Ta2Nb2AsP3 (Cm)

The starting structure is that of NbP (I4_1md), with 1/4 of the P replaced by As and 1/2 of the Nb replaced by Ta in one ordered arrangement.

How was it computed?
PBEsol: plane-wave DFT (Quantum ESPRESSO), gave the structure
PET-MAD-S 1.6: machine-learned potential, relaxed for itself

Computing times, on virtual CPUs of a shared server
Method | k-points | One run
PBEsol (Quantum ESPRESSO) | 12×12×6 | 3.9 min on 16 CPUs
r2SCAN (VASP) | 12×12×6 | not given
PET-MAD-S 1.6 | n/a | under 1 s on 1 CPU
One run is the wall time to compute the 8-atom cell from scratch, at fixed geometry with those k-points, plus any analysis of its bands, orbitals and charges, which differs between methods.

The density of states is a broadened average over interpolated bands, and can be 20% or more from the value at the Fermi level itself. The orbitals' densities at the program's own Fermi level add up to more than the PBEsol density of states. Two such values in three are over 10% too low, and some by half. The formation energy's elemental references include orthorhombic P.

Where are the atoms?
The crystal is monoclinic, Cm (No. 8), with a = 11.840 Å, b = 3.337 Å, c = 6.709 Å, β = 106.4°. Its sites are P 2a (0.9168, 0, 0.959), 2a (0.6656, 0, 0.083), 2a (0.9182, 0, 0.458); As 2a (0.6692, 0, 0.585); Nb 2a (0.4972, 0, 0.752), 2a (0.4982, 0, 0.246); Ta 2a (0.2517, 0, 0.886), 2a (0.2526, 0, 0.366).

What does the calculation predict?
Property | Method and value
Formation energy (eV/atom) | PBEsol gives −0.964, PET-MAD-S 1.6 gives −0.974
Volume per atom (Å³) | PBEsol gives 15.89, PET-MAD-S 1.6 gives 16.25
Bulk modulus (GPa) | PET-MAD-S 1.6 gives 169
Density of states at E_F (states/eV per atom) | PBEsol gives 0.13

It has no band gap in PBEsol, and the states at the Fermi level are mainly Nb d and Ta d.

What is known of its stability?
At 0 K, PET-MAD-S 1.6 finds no imaginary vibration in a supercell of 16 atoms.